Tetragonal RhPt5Ag4 from first principles

RhPt5Ag4 was derived from CoPt5Cu4 (P4/mmm) by replacing Co by Rh, then replacing Cu by Ag.

The geometry is from r2SCAN (our DFT code, 500 eV cutoff) under symmetry constraints. Values from the hybrid HSE06 (our DFT code) and PBEsol (our DFT code) follow a separate relaxation.

Computing times, on virtual CPUs of a shared AMD EPYC server
Method | k-points | One run
r2SCAN (our DFT code) | 12×12×2 | 96 s on 1 CPU
r2SCAN (VASP) | 12×12×2 | not given
PBEsol (our DFT code) | 12×12×2 | 84 s on 1 CPU
r2SCAN (our DFT code, second run) | 12×12×2 | 72 s on 1 CPU
HISS (our DFT code) | 11×11×2 | 73 s on 8 CPUs
HSE06 (our DFT code) | 11×11×2 | 54 s on 8 CPUs
One run is the wall time to compute the 10-atom cell from scratch, at fixed geometry with those k-points, plus any analysis of its bands, orbitals and charges, which differs between methods.

HSE06 tends to make a metal's bands too wide and its moments too large, so a GGA is often nearer to measurement. The density of states is a broadened average over interpolated bands, and can be 20% or more from the value at the Fermi level itself.

Property | Method and value
Formation energy (eV/atom) | r2SCAN gives 0.009, HSE06 gives 0.009, PBEsol gives 0.041
Volume per atom (Å³) | r2SCAN gives 15.84, HSE06 gives 15.85, PBEsol gives 15.43
Bulk modulus (GPa) | PBEsol gives 204
Density of states at E_F (states/eV per atom) | r2SCAN gives 0.81, HSE06 gives 0.43, PBEsol gives 0.96
Shear modulus (GPa) | PBEsol gives 59
Debye temperature from elasticity (K) | PBEsol gives 256

It has no band gap in r2SCAN, and the states at the Fermi level are mainly Pt d and Rh d. It has none in HISS or HSE06 either.

At 0 K, PBEsol finds no imaginary vibration at the zone centre.

The crystal is tetragonal (P4/mmm). Its primitive cell in JSON:
{"lattice_angstrom": [[2.7646, 0.0, 0.0], [0.0, 2.7646, 0.0], [0.0, 0.0, 20.7291]], "species": ["Rh", "Ag", "Ag", "Ag", "Ag", "Pt", "Pt", "Pt", "Pt", "Pt"], "fractional": [[0.0, 0.0, 0.0], [0.0, 0.0, 0.1944], [0.0, 0.0, 0.8056], [0.0, 0.0, 0.3981], [0.0, 0.0, 0.6019], [0.5, 0.5, 0.5], [0.5, 0.5, 0.0905], [0.5, 0.5, 0.9095], [0.5, 0.5, 0.2962], [0.5, 0.5, 0.7038]]}